Orthorhombic HfZrTiGeO8 from first principles

This crystal was modelled from HfZrTi2O8 (P222; itself made from HfO2 by substitution) by replacing 50% of the Ti by Ge in an ordered pattern.

We optimised the atoms and lattice with plane-wave r2SCAN in VASP, keeping the symmetry. We then ran the hybrid HSE06 (VASP) on the result. For comparison we relaxed it with PBEsol (GPAW) and PBEsol+U (VASP; U = 3 eV on Ti d).

Computing times, on virtual CPUs of a shared Intel Xeon server
Method | k-points | One run
r2SCAN (VASP) | 5×5×5 | not given
r2SCAN (GPAW) | 5×5×5 | 4.7 min on 6 CPUs
PBEsol (GPAW) | 5×5×5 | 3.2 min on 2 CPUs
PBEsol+U (VASP) | 5×5×5 | not given
r2SCAN+rVV10 (VASP) | 5×5×5 | not given
HSE06 (VASP) | 3×3×3 | not given
One run is the wall time to compute the 12-atom cell from scratch, at fixed geometry with those k-points, plus any analysis of its bands, orbitals and charges, which differs between methods.

data_HfZrTiGeO8
_symmetry_space_group_name_H-M 'P222'
_symmetry_Int_Tables_number 16
_cell_length_a 4.817
_cell_length_b 5.069
_cell_length_c 5.074
_cell_angle_alpha 90
_cell_angle_beta 90
_cell_angle_gamma 90
loop_
_atom_site_label
_atom_site_fract_x
_atom_site_fract_y
_atom_site_fract_z
O1 0.273 0.3104 0.3139
O2 0.7651 0.1905 0.1932
Ge1 0 0 0
Ti1 0 0.5 0.5
Zr1 0.5 0.5 0
Hf1 0.5 0 0.5

Hf has 8 O at 2.14 to 2.23 Å; Zr has 8 O at 2.16 to 2.25 Å; Ti has 8 O at 1.88 to 2.48 Å.

Band gap (eV): r2SCAN gives 3.32, HSE06 gives 4.58, PBEsol gives 2.92, PBEsol+U gives 3.09
Formation energy (eV/atom): r2SCAN gives −3.220, PBEsol gives −2.981
Volume per atom (Å³): r2SCAN gives 10.32, PBEsol gives 10.27, PBEsol+U gives 10.32
Harmonic-mean electron mass (m_e): PBEsol+U gives 2.224

In r2SCAN the gap is nearly direct; the valence edge is mainly O p; the conduction edge is mainly Ti d.

At 0 K, the machine-learned potential MACE-MPA-0 finds it unstable, with imaginary vibration at the zone centre (down to 45i cm⁻¹).